Computed properties of Sn2GeSe3 (P3m1)

The starting structure is a calculated one from the Open Quantum Materials Database.

The geometry is from HSE06 (our DFT code, 420 eV cutoff) under symmetry constraints. Single-point runs followed with the hybrid HISS (our DFT code). Values from the machine-learned potential PET-OMAD-S and PBEsol (our DFT code) follow a separate relaxation.

Computing times, on virtual CPUs of a shared AMD EPYC server
Method | k-points | One run
HSE06 (our DFT code) | 7×7×3 | 1.9 min on 2 CPUs
HSE06 (VASP) | 4×4×2 | not given
PBEsol (our DFT code) | 7×7×3 | 24 s on 1 CPU
r2SCAN (our DFT code) | 7×7×3 | 48 s on 1 CPU
r2SCAN (our DFT code, second run) | 7×7×3 | 25 s on 1 CPU
HISS (our DFT code) | 4×4×2 | 89 s on 1 CPU
PET-OMAD-S | n/a | under 1 s on 1 CPU
One run is the wall time to compute the 6-atom cell from scratch, at fixed geometry with those k-points, plus any analysis of its bands, orbitals and charges, which differs between methods. Semilocal runs correct the energies, forces and stresses of HSE06 (VASP) and HISS (our DFT code) for a coarse k-mesh, and a single run's time leaves them out.

HISS is a doubly range-separated hybrid on PBE, with exact exchange only at middle range.

data_Sn2GeSe3
_symmetry_space_group_name_H-M 'P3m1'
_symmetry_Int_Tables_number 156
_cell_length_a 4.123
_cell_length_b 4.123
_cell_length_c 10.689
_cell_angle_alpha 90
_cell_angle_beta 90
_cell_angle_gamma 120
loop_
_atom_site_label
_atom_site_fract_x
_atom_site_fract_y
_atom_site_fract_z
Ge1 0.6667 0.3333 0.6715
Se1 0 0 0.55
Se2 0.3333 0.6667 0.8532
Se3 0.6667 0.3333 0.2018
Sn1 0 0 0.9968
Sn2 0.3333 0.6667 0.3459

Sn has 6 Se at 2.83 to 3.24 Å; Ge has 6 Se at 2.71 to 3.07 Å.

Property | Method and value
Band gap (eV) | HSE06 gives 0.41, HISS gives 0.46
Formation energy (eV/atom) | HSE06 gives −0.312, PET-OMAD-S gives −0.370, PBEsol gives −0.372
Volume per atom (Å³) | HSE06 gives 26.23, PET-OMAD-S gives 24.65, PBEsol gives 24.71
Bulk modulus (GPa) | PET-OMAD-S gives 43
Harmonic-mean electron mass (m_e) | HISS gives 0.297
Harmonic-mean hole mass (m_e) | HISS gives 0.14

In HSE06 the gap is direct; the valence edge is mainly Se p and Sn s.

The polar vibrations of monochalcogenides of Ge, Sn or Pb are sensitive to the pseudopotential, the basis and, with a narrow gap or none, the k-mesh. Under one functional, two programs can differ on them by tens of cm⁻¹, and even on whether the cell is stable, so a difference between methods needn't come from the functional. At 0 K, PBEsol finds almost no stiffness against one strain.